VW2GeSi5 (I4mm)

The starting structure is that of WSi2 (I4/mmm), with 1/3 of the W replaced by V and 1/6 of the Si replaced by Ge in one ordered arrangement.

Method
We optimised the atoms and lattice with plane-wave PBE in Quantum ESPRESSO, keeping the symmetry. For comparison we relaxed it with the machine-learned potential PET-OMat-S and r2SCAN (VASP).

Computing times, on virtual CPUs of a shared server
Method | k-points | One run
PBE (Quantum ESPRESSO) | 10×10×10 | 5.8 min on 8 CPUs
r2SCAN (VASP) | 10×10×10 | not given
PET-OMat-S | n/a | under 1 s on 1 CPU
One run is the wall time to compute the 9-atom cell from scratch, at fixed geometry with those k-points, plus any analysis of its bands, orbitals and charges, which differs between methods.

The density of states is a broadened average over interpolated bands, and can be 20% or more from the value at the Fermi level itself.

Structure
The crystal is tetragonal (I4mm). Its primitive cell in POSCAR format:
VW2GeSi5
1.0
0 -3.2197 0
-3.2197 0 0
1.6098 -1.6098 -11.8987
Si V Ge W
5 1 1 2
Direct
0.8878 0.1122 0.2243
0.7773 0.2227 0.4454
0.2213 0.7787 0.5575
0.11 0.89 0.7799
0.5552 0.4448 0.8896
0.0022 0.9978 0.9956
0.4476 0.5524 0.1049
0.3318 0.6682 0.3363
0.6667 0.3333 0.6665

Properties
Property | PBE | PET-OMat-S | r2SCAN
Formation energy (eV/atom) | −0.306 | −0.299 | −0.273
Volume per atom (Å³) | 13.70 | 13.71 | 13.41
Bulk modulus (GPa) | n/a | 189 | n/a
Density of states at E_F (states/eV per atom) | 0.28 | n/a | 0.25

It has no band gap in PBE, and the states at the Fermi level are mainly V d and W d.

Stability
At 0 K, PET-OMat-S finds no imaginary vibration in a supercell of 36 atoms.